Ca2MgCdO4 (Cmmm)

Ca2MgCdO4 was derived from Mg3CdO4 (Cmmm) by replacing 66.7% of the Mg by Ca in an ordered pattern.

Structure relaxed by r2SCAN in our DFT code. Also run on that structure: the hybrid HSE06 (VASP) and the hybrid LC-ωPBE (VASP). Relaxed separately: PBEsol (our DFT code).

Computing times, on virtual CPUs of a shared AMD EPYC server
Method | k-points | One run
r2SCAN (our DFT code) | 5×5×8 | 37 s on 1 CPU
PBEsol (our DFT code) | 5×5×8 | 20 s on 1 CPU
r2SCAN+D3(BJ)-ATM (our DFT code) | 5×5×8 | 20 s on 1 CPU
LC-ωPBE (VASP) | 3×3×4 | not given
HSE06 (VASP) | 3×3×4 | not given
HSE06+BSE (VASP) | 5×5×8 | not given
One run is the wall time to compute the 8-atom cell from scratch, at fixed geometry with those k-points, plus any analysis of its bands, orbitals and charges, which differs between methods. The time of a method with +BSE in its name includes its semilocal bands and screening, but not the run whose gap it borrows.

LC-ωPBE is a long-range-corrected hybrid that was made for molecules, and leaves out a solid's screening. LC-ωPBE typically makes a semiconductor's gap 4.5 eV too wide.

Band gap (eV): r2SCAN gives 2.58, HSE06 gives 3.40, PBEsol gives 1.94, LC-ωPBE gives 8.79
Formation energy (eV/atom): r2SCAN gives −2.601, PBEsol gives −2.431
Volume per atom (Å³): r2SCAN gives 12.49, PBEsol gives 12.35
Mean static permittivity: r2SCAN gives 18.9, PBEsol gives 19.9
Bulk modulus (GPa): PBEsol gives 128
Harmonic-mean electron mass (m_e): r2SCAN gives 0.293, PBEsol gives 0.255
Mean electronic permittivity: r2SCAN gives 3.96, PBEsol gives 4.43
Shear modulus (GPa): PBEsol gives 78

In r2SCAN the gap is direct; the valence edge is mainly O p; the conduction edge is mainly Cd s and O s. Excitons were added by the Bethe-Salpeter equation (HSE06+BSE, in VASP), on r2SCAN bands moved rigidly to the gap of HSE06. The equation's k-mesh and limited bands can put its refractive index 5% off, or 10% near the absorption edge. HSE06's gap is often 1 to 3 eV too narrow in a wide-gap crystal, and about 1 eV in a thin film, which puts the excitons too low by as much, and an index up to 15% too high. In HSE06+BSE, the mean refractive index at 589 nm is 2.13.

At 0 K, r2SCAN finds no imaginary vibration at the zone centre. Its r2SCAN energy of mixing from Mg3CdO4 and Ca3CdO4 in the Cmmm structure is +47 meV/atom.

data_Ca2MgCdO4
_symmetry_space_group_name_H-M 'Cmmm'
_symmetry_Int_Tables_number 65
_cell_length_a 6.584
_cell_length_b 9.261
_cell_length_c 3.277
_cell_angle_alpha 90
_cell_angle_beta 90
_cell_angle_gamma 90
loop_
_atom_site_label
_atom_site_fract_x
_atom_site_fract_y
_atom_site_fract_z
O1 0.2315 0 0.5
O2 0 0.2387 0
Mg1 0 0 0
Ca1 0.25 0.25 0.5
Cd1 0 0.5 0

Ca has 6 O at 2.32 Å; Mg has 6 O at 2.21 to 2.24 Å; Cd has 6 O at 2.41 to 2.42 Å.